Relaxed structures: CdSe

In CdSe, a fraction x of the Cd atoms was replaced by Mg. Every composition used one cell of 8 atoms with 4 of these sites, and the atoms and the lattice relaxed.

CdSe (Cmc21), relaxed in r2SCAN (VASP):
{"group": "Cmc2_1", "cell": {"a": 4.345, "b": 7.521, "c": 7.084}, "sites": [["Cd", "4a", 0, 0.1666, 0.0005], ["Se", "4a", 0, 0.1668, 0.3763]]}

CdSe (Cmc21), relaxed in LDA (Quantum ESPRESSO):
{"group": "Cmc2_1", "cell": {"a": 4.248, "b": 7.351, "c": 6.939}, "sites": [["Cd", "4a", 0, 0.3334, 0.5008], ["Se", "4a", 0, 0.3331, 0.876]]}

MgCd3Se4 (Cm), relaxed in r2SCAN (VASP):
{"group": "Cm", "cell": {"a": 15.898, "b": 4.313, "c": 7.457, "beta": 117.96}, "sites": [["Cd", "2a", 0.0007, 0, 0.6675], ["Cd", "2a", 0.2471, 0, 0.5817], ["Cd", "2a", 0.2508, 0.5, 0.0823], ["Mg", "2a", 0.0007, 0.5, 0.1679], ["Se", "2a", 0.0575, 0, 0.3835], ["Se", "2a", 0.0615, 0.5, 0.9022], ["Se", "2a", 0.3114, 0.5, 0.4792], ["Se", "2a", 0.3167, 0, 0.9822]]}

MgCd3Se4 (Cm), relaxed in PBEsol (VASP):
{"group": "Cm", "cell": {"a": 15.797, "b": 4.29, "c": 7.409, "beta": 117.96}, "sites": [["Cd", "2a", 0.0004, 0, 0.6673], ["Cd", "2a", 0.2476, 0, 0.582], ["Cd", "2a", 0.2505, 0.5, 0.082], ["Mg", "2a", 0.0009, 0.5, 0.1683], ["Se", "2a", 0.0584, 0, 0.386], ["Se", "2a", 0.0616, 0.5, 0.9003], ["Se", "2a", 0.3113, 0.5, 0.4789], ["Se", "2a", 0.3158, 0, 0.9816]]}

MgCdSe2 (Cm), relaxed in LDA (Quantum ESPRESSO):
{"group": "Cm", "cell": {"a": 15.459, "b": 4.216, "c": 7.253, "beta": 117.63}, "sites": [["Cd", "2a", 0.0007, 0.5, 0.8324], ["Cd", "2a", 0.2483, 0.5, 0.414], ["Mg", "2a", 0.2512, 0, 0.9212], ["Mg", "2a", 0.499, 0.5, 0.333], ["Se", "2a", 0.0582, 0.5, 0.2311], ["Se", "2a", 0.0654, 0, 0.7258], ["Se", "2a", 0.3109, 0, 0.6486], ["Se", "2a", 0.3128, 0.5, 0.1403]]}

Mg3CdSe4 (Cm), relaxed in r2SCAN (VASP):
{"group": "Cm", "cell": {"a": 15.603, "b": 4.249, "c": 7.347, "beta": 118.08}, "sites": [["Cd", "2a", 0.249, 0.5, 0.4157], ["Mg", "2a", 0.0025, 0.5, 0.8342], ["Mg", "2a", 0.2496, 0, 0.9168], ["Mg", "2a", 0.4994, 0.5, 0.334], ["Se", "2a", 0.0561, 0.5, 0.2236], ["Se", "2a", 0.062, 0, 0.7278], ["Se", "2a", 0.312, 0.5, 0.1376], ["Se", "2a", 0.3157, 0, 0.6567]]}

Mg3CdSe4 (Cm), relaxed in PBEsol (VASP):
{"group": "Cm", "cell": {"a": 15.546, "b": 4.245, "c": 7.331, "beta": 118.14}, "sites": [["Cd", "2a", 0.251, 0, 0.9177], ["Mg", "2a", 0.0001, 0, 0.3348], ["Mg", "2a", 0.25, 0.5, 0.4174], ["Mg", "2a", 0.4975, 0, 0.829], ["Se", "2a", 0.1853, 0.5, 0.0243], ["Se", "2a", 0.1882, 0, 0.5154], ["Se", "2a", 0.4381, 0.5, 0.6043], ["Se", "2a", 0.4434, 0, 0.1108]]}

MgSe (Cmc21), relaxed in r2SCAN (VASP):
{"group": "Cmc2_1", "cell": {"a": 4.216, "b": 7.302, "c": 6.805}, "sites": [["Mg", "4a", 0, 0.3333, 0.499], ["Se", "4a", 0, 0.3333, 0.8778]]}
